Relaxed structures: LaAlO3

In LaAlO3 at 2 GPa, every La atom was replaced by Sc, Y or Bi. Each began in the structure of LaAlO3, and the atoms and the lattice relaxed at 2 GPa within its symmetry.

ScAlO3 (R-3c), at 2 GPa, relaxed in PBEsol (VASP):
{"group": "R-3c", "cell": {"a": 5.111, "c": 12.373}, "sites": [["Al", "6b", 0, 0, 0], ["O", "18e", 0, 0.3963, 0.25], ["Sc", "6a", 0, 0, 0.25]]}

YAlO3 (R-3c), at 2 GPa, relaxed in PBEsol (VASP):
{"group": "R-3c", "cell": {"a": 5.241, "c": 12.549}, "sites": [["Al", "6b", 0, 0, 0], ["O", "18e", 0, 0.4248, 0.25], ["Y", "6a", 0, 0, 0.25]]}

BiAlO3 (R-3c), at 2 GPa, relaxed in PBEsol (VASP):
{"group": "R-3c", "cell": {"a": 5.343, "c": 12.879}, "sites": [["Al", "6b", 0, 0, 0], ["Bi", "6a", 0, 0, 0.25], ["O", "18e", 0, 0.4435, 0.25]]}
